Relaxed structures: Sb4Se3Te3

Sheets with different numbers of (001) layers were taken from layered Sb4Se3Te3, stacked as in the bulk. Indices refer to the conventional cell of the ordered crystal (Pm). On the hexagonal axes of the simpler crystal in which Se and Te aren't told apart, (001) is of the type {0001}. Each sheet stands free in vacuum, and its atoms and in-plane lattice relaxed.

Sb4Se3Te3 (Pm), relaxed in r2SCAN+D3(BJ) (VASP):
{"group": "Pm", "cell": {"a": 7.213, "b": 4.152, "c": 10.267, "beta": 103.41}, "sites": [["Sb", "1a", 0.3896, 0, 0.193], ["Sb", "1a", 0.5929, 0, 0.7865], ["Sb", "1b", 0.1065, 0.5, 0.8004], ["Sb", "1b", 0.9124, 0.5, 0.2107], ["Se", "1a", 0.222, 0, 0.6462], ["Se", "1b", 0.2804, 0.5, 0.3499], ["Se", "1b", 0.7093, 0.5, 0.6444], ["Te", "1a", 0.7911, 0, 0.3772], ["Te", "1a", 0.9973, 0, 0.9942], ["Te", "1b", 0.4987, 0.5, 0.9975]]}

A sheet of Sb4Se3Te3 (Pm), 1 layer, relaxed in r2SCAN+D3(BJ) (VASP):
10
Lattice="4.1347 0 0 0 7.1725 0 0 0 20.3103" pbc="T T F"
Te 0 4.782 6.436
Se 2.067 1.195 6.754
Sb 2.067 6.037 8.108
Sb 0 2.346 8.342
Te 2.067 3.597 10.284
Te 0 7.154 10.283
Sb 2.067 1.222 12.243
Sb 0 4.758 12.433
Se 0 2.402 13.796
Se 2.067 5.955 13.833

A sheet of Sb4Se3Te3 (Pm), 2 layers, relaxed in r2SCAN+D3(BJ) (VASP):
20
Lattice="4.1426 0 0 0 7.192 0 0 0 29.996" pbc="T T F"
Te 0 4.789 6.278
Se 2.071 1.182 6.586
Sb 2.071 6.042 7.952
Sb 0 2.337 8.158
Te 2.071 3.59 10.103
Te 0 7.175 10.117
Sb 2.071 1.224 12.078
Sb 0 4.759 12.22
Se 0 2.422 13.624
Se 2.071 5.945 13.64
Te 0 7.173 16.329
Se 2.071 3.574 16.607
Sb 2.071 1.257 17.998
Sb 0 4.734 18.195
Te 2.071 5.983 20.134
Te 0 2.367 20.152
Sb 2.071 3.615 22.107
Sb 0 7.162 22.279
Se 0 4.795 23.645
Se 2.071 1.158 23.679
